Computed properties of FeIr2Al3 (P4/mmm)

The starting structure is a calculated one from the Alexandria database (agm005786685).

Structure relaxed by PBEsol in the program VASP. Also run on that structure: the hybrid HSE06 (VASP). Relaxed separately: the machine-learned potential MACE-MPA-0 and r2SCAN (VASP).

Computing times, on virtual CPUs of a shared Intel Xeon server
Method | k-points | One run
PBEsol (VASP) | 13×13×5 | 3.5 min on 1 CPU
r2SCAN (VASP) | 13×13×5 | 9 min on 6 CPUs
MS0 (VASP) | 13×13×5 | 10 min on 4 CPUs
HSE06 (VASP) | 10×10×4 | 10 min on 16 CPUs
RPA@r2SCAN (VASP) | n/a | 68 min on 16 CPUs
MACE-MPA-0 | n/a | under 1 s on 1 CPU
One run is the wall time to compute the 6-atom cell from scratch, at fixed geometry with those k-points, plus any analysis of its bands, orbitals and charges, which differs between methods. HSE06 (VASP) takes its exact exchange from every second k-point along each axis. The RPA's time for a cell covers about twenty starts of its program, on the primitive cell and several k-meshes, which count as one run.

HSE06 tends to make a metal's bands too wide and its moments too large, so a GGA is often nearer to measurement. The density of states is a broadened average over interpolated bands, and can be 20% or more from the value at the Fermi level itself. The spins were started parallel, and another order may lie lower. A review of the runs doubts the density of states from PBEsol (VASP), r2SCAN (VASP) and HSE06 (VASP), as the average over energy may be far from the value at the Fermi level itself, and can even change the other way.

data_FeIr2Al3
_symmetry_space_group_name_H-M 'P4/mmm'
_symmetry_Int_Tables_number 123
_cell_length_a 2.935
_cell_length_b 2.935
_cell_length_c 8.851
_cell_angle_alpha 90
_cell_angle_beta 90
_cell_angle_gamma 90
loop_
_atom_site_label
_atom_site_fract_x
_atom_site_fract_y
_atom_site_fract_z
Al1 0.5 0.5 0.5
Al2 0.5 0.5 0.1513
Fe1 0 0 0
Ir1 0 0 0.3284

Property | PBEsol | HSE06 | MACE-MPA-0 | r2SCAN
Formation energy (eV/atom) | −0.783 | n/a | −0.774 | −0.796
Spin moment per atom (μB) | 0.02 | 0.01 | n/a | 0.02
Volume per atom (Å³) | 12.71 | n/a | 12.96 | 12.75
Bulk modulus (GPa) | 232 | n/a | 231 | n/a
Density of states at E_F (states/eV per atom) | 0.52 | 0.15 | n/a | 0.33
Shear modulus (GPa) | 137 | n/a | 126 | n/a
Debye temperature from elasticity (K) | 492 | n/a | 474 | n/a
Highest phonon at Γ (cm⁻¹) | 424 | n/a | 365 | n/a

It has no band gap in PBEsol, and the states at the Fermi level are mainly Fe d. It has none in HSE06 either.

At 0 K, PBEsol finds no imaginary vibration at the zone centre. The RPA's numerical error is about 5 meV per atom in a crystal with a clear gap and 15 in one without, or at times three times that, so it doesn't resolve smaller differences. Its formation energies count from magnetic elements whose own energies can be 0.1 to 0.2 eV per atom off. In RPA@r2SCAN (VASP), at the PBEsol geometry and so with some strain energy, this crystal's formation energy from the elements is −0.774 eV/atom.